Relaxed structures: CdZnTe2

In CdZnTe2, one Cd atom in 9 (site 1 of 3) was replaced by In or Bi. All runs used one cell of 36 atoms, in which the atoms and the lattice relaxed.

CdZnTe2 (P3m1), relaxed in PBE (VASP):
{"group": "P3m1", "cell": {"a": 4.518, "c": 22.268}, "sites": [["Cd", "1a", 0, 0, 0.2552], ["Cd", "1a", 0, 0, 0.7454], ["Cd", "1b", "1/3", "2/3", 0.0787], ["Te", "1a", 0, 0, 0.1274], ["Te", "1a", 0, 0, 0.6174], ["Te", "1b", "1/3", "2/3", 0.4602], ["Te", "1b", "1/3", "2/3", 0.9506], ["Te", "1c", "2/3", "1/3", 0.3035], ["Te", "1c", "2/3", "1/3", 0.7939], ["Zn", "1b", "1/3", "2/3", 0.5804], ["Zn", "1c", "2/3", "1/3", 0.4235], ["Zn", "1c", "2/3", "1/3", 0.9139]]}

In substituting for Cd (site 1 of 3) in CdZnTe2 (P3m1), 1 in 9, relaxed in PBE (VASP):
{"group": "P31m", "cell": {"a": 7.866, "c": 22.29}, "sites": [["Cd", "2b", "1/3", "2/3", 0.0763], ["Cd", "3c", 0, 0.6658, 0.2579], ["Cd", "3c", 0, 0.6664, 0.7447], ["In", "1a", 0, 0, 0.0783], ["Te", "1a", 0, 0, 0.4603], ["Te", "1a", 0, 0, 0.9464], ["Te", "2b", "1/3", "2/3", 0.4601], ["Te", "2b", "1/3", "2/3", 0.9492], ["Te", "3c", 0, 0.3325, 0.3044], ["Te", "3c", 0, 0.3333, 0.793], ["Te", "3c", 0, 0.66, 0.1285], ["Te", "3c", 0, 0.6665, 0.6169], ["Zn", "1a", 0, 0, 0.581], ["Zn", "2b", "1/3", "2/3", 0.5809], ["Zn", "3c", 0, 0.3332, 0.4256], ["Zn", "3c", 0, 0.3364, 0.9127]]}

Bi substituting for Cd (site 1 of 3) in CdZnTe2 (P3m1), 1 in 9, spin-polarized, relaxed in PBE (VASP):
{"group": "P31m", "cell": {"a": 7.868, "c": 22.508}, "sites": [["Bi", "1a", 0, 0, 0.0736], ["Cd", "2b", "1/3", "2/3", 0.0759], ["Cd", "3c", 0, 0.6648, 0.2616], ["Cd", "3c", 0, 0.6686, 0.7428], ["Te", "1a", 0, 0, 0.4612], ["Te", "1a", 0, 0, 0.9369], ["Te", "2b", "1/3", "2/3", 0.461], ["Te", "2b", "1/3", "2/3", 0.949], ["Te", "3c", 0, 0.3319, 0.3074], ["Te", "3c", 0, 0.336, 0.7907], ["Te", "3c", 0, 0.6503, 0.1325], ["Te", "3c", 0, 0.6671, 0.6164], ["Zn", "1a", 0, 0, 0.5804], ["Zn", "2b", "1/3", "2/3", 0.5804], ["Zn", "3c", 0, 0.3329, 0.4279], ["Zn", "3c", 0, 0.3398, 0.9092]]}
